Relaxed structures: Fe11Si5

The amount of V in Fe11Si5 was varied, by putting it in place of one Si atom (site 1 of 3) in cells of 32 and 16 atoms. In each cell the atoms and the lattice relaxed.

Fe11Si5 (Pm-3m), spin-polarized, relaxed in r2SCAN-L (VASP):
{"group": "Pm-3m", "cell": {"a": 5.545}, "sites": [["Fe", "3c", 0, 0.5, 0.5], ["Fe", "8g", 0.2475, 0.2475, 0.2475], ["Si", "1a", 0, 0, 0], ["Si", "1b", 0.5, 0.5, 0.5], ["Si", "3d", 0, 0, 0.5]]}

V substituting for Si (site 1 of 3) in Fe11Si5 (Pm-3m), 10% V, spin-polarized, relaxed in PBEsol (our DFT code):
{"group": "Fm-3m", "cell": {"a": 11.03}, "sites": [["Fe", "24d", 0, 0.25, 0.25], ["Fe", "32f", 0.1236, 0.1236, 0.3764], ["Fe", "32f", 0.1252, 0.1252, 0.1252], ["Si", "4b", 0, 0, 0.5], ["Si", "8c", 0.25, 0.25, 0.25], ["Si", "24e", 0, 0, 0.2488], ["V", "4a", 0, 0, 0]]}

V substituting for Si (site 1 of 3) in Fe11Si5 (Pm-3m), 20% V, spin-polarized, relaxed in PBEsol (our DFT code):
{"group": "Pm-3m", "cell": {"a": 5.526}, "sites": [["Fe", "3c", 0, 0.5, 0.5], ["Fe", "8g", 0.2499, 0.2499, 0.2499], ["Si", "1b", 0.5, 0.5, 0.5], ["Si", "3d", 0, 0, 0.5], ["V", "1a", 0, 0, 0]]}

V substituting for Si (site 1 of 3) in Fe11Si5 (Pm-3m), 20% V, spin-polarized, relaxed in r2SCAN-L (VASP):
{"group": "Pm-3m", "cell": {"a": 5.573}, "sites": [["Fe", "3c", 0, 0.5, 0.5], ["Fe", "8g", 0.2496, 0.2496, 0.2496], ["Si", "1b", 0.5, 0.5, 0.5], ["Si", "3d", 0, 0, 0.5], ["V", "1a", 0, 0, 0]]}

V substituting for Si (site 1 of 3) in Fe11Si5 (Pm-3m), 20% V, spin-polarized, relaxed in r2SCAN (our DFT code) (doubtful):
{"group": "Pm-3m", "cell": {"a": 5.617}, "sites": [["Fe", "3c", 0, 0.5, 0.5], ["Fe", "8g", 0.2495, 0.2495, 0.2495], ["Si", "1b", 0.5, 0.5, 0.5], ["Si", "3d", 0, 0, 0.5], ["V", "1a", 0, 0, 0]]}
